Relaxed structures: FeRh3Al2

In FeRh3Al2, one Fe atom in 4 was replaced by Mn or Ni. All runs used one cell of 24 atoms, in which the atoms and the lattice relaxed.

FeRh3Al2 (P4/mmm), spin-polarized, relaxed in r2SCAN+rVV10:
{"group": "P4/mmm", "cell": {"a": 2.969, "c": 8.959}, "sites": [["Al", "2g", 0, 0, 0.3328], ["Fe", "1a", 0, 0, 0], ["Rh", "1d", 0.5, 0.5, 0.5], ["Rh", "2h", 0.5, 0.5, 0.1692]]}

FeRh3Al2 (P4/mmm), spin-polarized, relaxed in HSE06:
{"group": "P4/mmm", "cell": {"a": 2.984, "c": 8.92}, "sites": [["Al", "2g", 0, 0, 0.3338], ["Fe", "1a", 0, 0, 0], ["Rh", "1d", 0.5, 0.5, 0.5], ["Rh", "2h", 0.5, 0.5, 0.1689]]}

Mn substituting for Fe in FeRh3Al2 (P4/mmm), 1 in 4, spin-polarized, relaxed in r2SCAN:
{"group": "I4/mmm", "cell": {"a": 5.97, "c": 17.952}, "sites": [["Al", "4e", 0, 0, 0.1658], ["Al", "4e", 0, 0, 0.3334], ["Al", "8g", 0, 0.5, 0.1663], ["Fe", "2b", 0, 0, 0.5], ["Fe", "4c", 0, 0.5, 0], ["Mn", "2a", 0, 0, 0], ["Rh", "8f", 0.25, 0.25, 0.25], ["Rh", "16m", 0.2481, 0.2481, 0.4149]]}

Mn substituting for Fe in FeRh3Al2 (P4/mmm), 1 in 4, spin-polarized, relaxed in PBEsol:
{"group": "I4/mmm", "cell": {"a": 5.934, "c": 17.911}, "sites": [["Al", "4e", 0, 0, 0.1655], ["Al", "4e", 0, 0, 0.3339], ["Al", "8g", 0, 0.5, 0.1658], ["Fe", "2b", 0, 0, 0.5], ["Fe", "4c", 0, 0.5, 0], ["Mn", "2a", 0, 0, 0], ["Rh", "8f", 0.25, 0.25, 0.25], ["Rh", "16m", 0.249, 0.249, 0.4152]]}

Mn substituting for Fe in FeRh3Al2 (P4/mmm), 1 in 4, spin-polarized, relaxed in r2SCAN+rVV10:
{"group": "I4/mmm", "cell": {"a": 5.955, "c": 17.897}, "sites": [["Al", "4e", 0, 0, 0.1657], ["Al", "4e", 0, 0, 0.3334], ["Al", "8g", 0, 0.5, 0.1663], ["Fe", "2b", 0, 0, 0.5], ["Fe", "4c", 0, 0.5, 0], ["Mn", "2a", 0, 0, 0], ["Rh", "8f", 0.25, 0.25, 0.25], ["Rh", "16m", 0.2481, 0.2481, 0.4151]]}

Mn substituting for Fe in FeRh3Al2 (P4/mmm), 1 in 4, spin-polarized, relaxed in HSE06:
{"group": "I4/mmm", "cell": {"a": 5.981, "c": 17.855}, "sites": [["Al", "4e", 0, 0, 0.1657], ["Al", "4e", 0, 0, 0.3331], ["Al", "8g", 0, 0.5, 0.1665], ["Fe", "2b", 0, 0, 0.5], ["Fe", "4c", 0, 0.5, 0], ["Mn", "2a", 0, 0, 0], ["Rh", "8f", 0.25, 0.25, 0.25], ["Rh", "16m", 0.2473, 0.2473, 0.4149]]}

Ni substituting for Fe in FeRh3Al2 (P4/mmm), 1 in 4, spin-polarized, relaxed in r2SCAN:
{"group": "I4/mmm", "cell": {"a": 5.937, "c": 17.948}, "sites": [["Al", "4e", 0, 0, 0.1652], ["Al", "4e", 0, 0, 0.3343], ["Al", "8g", 0, 0.5, 0.1661], ["Fe", "2b", 0, 0, 0.5], ["Fe", "4c", 0, 0.5, 0], ["Ni", "2a", 0, 0, 0], ["Rh", "8f", 0.25, 0.25, 0.25], ["Rh", "16m", 0.25, 0.25, 0.4152]]}

Ni substituting for Fe in FeRh3Al2 (P4/mmm), 1 in 4, spin-polarized, relaxed in PBEsol:
{"group": "I4/mmm", "cell": {"a": 5.903, "c": 17.92}, "sites": [["Al", "4e", 0, 0, 0.1651], ["Al", "4e", 0, 0, 0.3348], ["Al", "8g", 0, 0.5, 0.1656], ["Fe", "2b", 0, 0, 0.5], ["Fe", "4c", 0, 0.5, 0], ["Ni", "2a", 0, 0, 0], ["Rh", "8f", 0.25, 0.25, 0.25], ["Rh", "16m", 0.2495, 0.2495, 0.0847]]}

Ni substituting for Fe in FeRh3Al2 (P4/mmm), 1 in 4, spin-polarized, relaxed in r2SCAN+rVV10:
{"group": "I4/mmm", "cell": {"a": 5.922, "c": 17.893}, "sites": [["Al", "4e", 0, 0, 0.1651], ["Al", "4e", 0, 0, 0.3343], ["Al", "8g", 0, 0.5, 0.166], ["Fe", "2b", 0, 0, 0.5], ["Fe", "4c", 0, 0.5, 0], ["Ni", "2a", 0, 0, 0], ["Rh", "8f", 0.25, 0.25, 0.25], ["Rh", "16m", 0.25, 0.25, 0.4154]]}

Ni substituting for Fe in FeRh3Al2 (P4/mmm), 1 in 4, spin-polarized, relaxed in HSE06:
{"group": "I4/mmm", "cell": {"a": 5.938, "c": 17.893}, "sites": [["Al", "4e", 0, 0, 0.1643], ["Al", "4e", 0, 0, 0.3341], ["Al", "8g", 0, 0.5, 0.1662], ["Fe", "2b", 0, 0, 0.5], ["Fe", "4c", 0, 0.5, 0], ["Ni", "2a", 0, 0, 0], ["Rh", "8f", 0.25, 0.25, 0.25], ["Rh", "16m", 0.2486, 0.2486, 0.4143]]}
